Relaxed structures: Mg2Zn3S2Te3

In Mg2Zn3S2Te3, every Mg atom was replaced by Be, Hg or Pb. Each began in the structure of Mg2Zn3S2Te3, and the atoms and the lattice relaxed within its symmetry.

Mg2Zn3S2Te3 (R3m), relaxed in r2SCAN+rVV10 (our DFT code):
{"group": "R3m", "cell": {"a": 4.184, "c": 51.734}, "sites": [["Mg", "3a", 0, 0, 0.0998], ["Mg", "3a", 0, 0, 0.3025], ["S", "3a", 0, 0, 0.6487], ["S", "3a", 0, 0, 0.8516], ["Te", "3a", 0, 0, 0.046], ["Te", "3a", 0, 0, 0.2486], ["Te", "3a", 0, 0, 0.4559], ["Zn", "3a", 0, 0, 0.5068], ["Zn", "3a", 0, 0, 0.6936], ["Zn", "3a", 0, 0, 0.8965]]}

Mg2Zn3S2Te3 (R3m), relaxed in PBE0+SOC (our DFT code):
{"group": "R3m", "cell": {"a": 4.213, "c": 52.078}, "sites": [["Mg", "3a", 0, 0, 0.6974], ["Mg", "3a", 0, 0, 0.9002], ["S", "3a", 0, 0, 0.1484], ["S", "3a", 0, 0, 0.3513], ["Te", "3a", 0, 0, 0.5444], ["Te", "3a", 0, 0, 0.7512], ["Te", "3a", 0, 0, 0.9539], ["Zn", "3a", 0, 0, 0.1034], ["Zn", "3a", 0, 0, 0.3063], ["Zn", "3a", 0, 0, 0.4935]]}

Mg2Zn3S2Te3 (R3m), relaxed in LDA (SIESTA):
{"group": "R3m", "cell": {"a": 4.167, "c": 51.413}, "sites": [["Mg", "3a", 0, 0, 0.0998], ["Mg", "3a", 0, 0, 0.3025], ["S", "3a", 0, 0, 0.6485], ["S", "3a", 0, 0, 0.8514], ["Te", "3a", 0, 0, 0.0459], ["Te", "3a", 0, 0, 0.2486], ["Te", "3a", 0, 0, 0.4562], ["Zn", "3a", 0, 0, 0.5073], ["Zn", "3a", 0, 0, 0.6935], ["Zn", "3a", 0, 0, 0.8963]]}

Be2Zn3S2Te3 (R3m), unstable to distortion according to a learned potential, relaxed in PBEsol (our DFT code):
{"group": "R3m", "cell": {"a": 3.966, "c": 48.804}, "sites": [["Be", "3a", 0, 0, 0.6969], ["Be", "3a", 0, 0, 0.9002], ["S", "3a", 0, 0, 0.1492], ["S", "3a", 0, 0, 0.3528], ["Te", "3a", 0, 0, 0.5505], ["Te", "3a", 0, 0, 0.7464], ["Te", "3a", 0, 0, 0.9496], ["Zn", "3a", 0, 0, 0.1022], ["Zn", "3a", 0, 0, 0.3056], ["Zn", "3a", 0, 0, 0.4967]]}

Be2Zn3S2Te3 (R3m), unstable to distortion according to a learned potential, relaxed in HSE06 (our DFT code):
{"group": "R3m", "cell": {"a": 4.002, "c": 49.317}, "sites": [["Be", "3a", 0, 0, 0.0997], ["Be", "3a", 0, 0, 0.3028], ["S", "3a", 0, 0, 0.6473], ["S", "3a", 0, 0, 0.8509], ["Te", "3a", 0, 0, 0.0505], ["Te", "3a", 0, 0, 0.2538], ["Te", "3a", 0, 0, 0.4492], ["Zn", "3a", 0, 0, 0.5031], ["Zn", "3a", 0, 0, 0.6946], ["Zn", "3a", 0, 0, 0.898]]}

Be2Zn3S2Te3 (R3m), unstable to distortion according to a learned potential, relaxed in PBE0+SOC (our DFT code):
{"group": "R3m", "cell": {"a": 3.999, "c": 49.3}, "sites": [["Be", "3a", 0, 0, 0.0997], ["Be", "3a", 0, 0, 0.3028], ["S", "3a", 0, 0, 0.6473], ["S", "3a", 0, 0, 0.8509], ["Te", "3a", 0, 0, 0.0505], ["Te", "3a", 0, 0, 0.2538], ["Te", "3a", 0, 0, 0.4493], ["Zn", "3a", 0, 0, 0.5031], ["Zn", "3a", 0, 0, 0.6946], ["Zn", "3a", 0, 0, 0.898]]}

Hg2Zn3S2Te3 (R3m), relaxed in HSE06 (our DFT code):
{"group": "R3m", "cell": {"a": 4.277, "c": 52.375}, "sites": [["Hg", "3a", 0, 0, 0.6989], ["Hg", "3a", 0, 0, 0.901], ["S", "3a", 0, 0, 0.1484], ["S", "3a", 0, 0, 0.3494], ["Te", "3a", 0, 0, 0.5438], ["Te", "3a", 0, 0, 0.7524], ["Te", "3a", 0, 0, 0.9538], ["Zn", "3a", 0, 0, 0.1038], ["Zn", "3a", 0, 0, 0.3049], ["Zn", "3a", 0, 0, 0.4936]]}

Hg2Zn3S2Te3 (R3m), relaxed in PBE0+SOC (our DFT code):
{"group": "R3m", "cell": {"a": 4.267, "c": 52.243}, "sites": [["Hg", "3a", 0, 0, 0.0991], ["Hg", "3a", 0, 0, 0.3012], ["S", "3a", 0, 0, 0.6505], ["S", "3a", 0, 0, 0.8516], ["Te", "3a", 0, 0, 0.0462], ["Te", "3a", 0, 0, 0.2477], ["Te", "3a", 0, 0, 0.456], ["Zn", "3a", 0, 0, 0.5064], ["Zn", "3a", 0, 0, 0.6951], ["Zn", "3a", 0, 0, 0.8963]]}

Pb2Zn3S2Te3 (R3m), unstable to distortion according to a learned potential, relaxed in PBEsol (our DFT code):
{"group": "R3m", "cell": {"a": 4.194, "c": 58.939}, "sites": [["Pb", "3a", 0, 0, 0.7013], ["Pb", "3a", 0, 0, 0.8988], ["S", "3a", 0, 0, 0.1487], ["S", "3a", 0, 0, 0.3458], ["Te", "3a", 0, 0, 0.5356], ["Te", "3a", 0, 0, 0.7592], ["Te", "3a", 0, 0, 0.9568], ["Zn", "3a", 0, 0, 0.1085], ["Zn", "3a", 0, 0, 0.3057], ["Zn", "3a", 0, 0, 0.4895]]}

Pb2Zn3S2Te3 (R3m), unstable to distortion according to a learned potential, relaxed in r2SCAN+rVV10 (our DFT code):
{"group": "R3m", "cell": {"a": 4.197, "c": 59.391}, "sites": [["Pb", "3a", 0, 0, 0.7013], ["Pb", "3a", 0, 0, 0.8987], ["S", "3a", 0, 0, 0.1487], ["S", "3a", 0, 0, 0.3457], ["Te", "3a", 0, 0, 0.5355], ["Te", "3a", 0, 0, 0.7594], ["Te", "3a", 0, 0, 0.9568], ["Zn", "3a", 0, 0, 0.1086], ["Zn", "3a", 0, 0, 0.3057], ["Zn", "3a", 0, 0, 0.4895]]}

Pb2Zn3S2Te3 (R3m), unstable to distortion according to a learned potential, relaxed in HSE06 (our DFT code):
{"group": "R3m", "cell": {"a": 4.252, "c": 59.737}, "sites": [["Pb", "3a", 0, 0, 0.1016], ["Pb", "3a", 0, 0, 0.2991], ["S", "3a", 0, 0, 0.6538], ["S", "3a", 0, 0, 0.8513], ["Te", "3a", 0, 0, 0.043], ["Te", "3a", 0, 0, 0.2407], ["Te", "3a", 0, 0, 0.4641], ["Zn", "3a", 0, 0, 0.5104], ["Zn", "3a", 0, 0, 0.6944], ["Zn", "3a", 0, 0, 0.8918]]}

Pb2Zn3S2Te3 (R3m), unstable to distortion according to a learned potential, relaxed in PBE0+SOC (our DFT code):
{"group": "R3m", "cell": {"a": 4.239, "c": 59.924}, "sites": [["Pb", "3a", 0, 0, 0.1018], ["Pb", "3a", 0, 0, 0.2991], ["S", "3a", 0, 0, 0.6538], ["S", "3a", 0, 0, 0.8512], ["Te", "3a", 0, 0, 0.0429], ["Te", "3a", 0, 0, 0.2405], ["Te", "3a", 0, 0, 0.4641], ["Zn", "3a", 0, 0, 0.5106], ["Zn", "3a", 0, 0, 0.6944], ["Zn", "3a", 0, 0, 0.8916]]}

Pb2Zn3S2Te3 (R3m), unstable to distortion according to a learned potential, relaxed in LDA (SIESTA):
{"group": "R3m", "cell": {"a": 4.187, "c": 58.438}, "sites": [["Pb", "3a", 0, 0, 0.1009], ["Pb", "3a", 0, 0, 0.2982], ["S", "3a", 0, 0, 0.6541], ["S", "3a", 0, 0, 0.8511], ["Te", "3a", 0, 0, 0.0437], ["Te", "3a", 0, 0, 0.2411], ["Te", "3a", 0, 0, 0.4644], ["Zn", "3a", 0, 0, 0.5108], ["Zn", "3a", 0, 0, 0.6943], ["Zn", "3a", 0, 0, 0.8914]]}
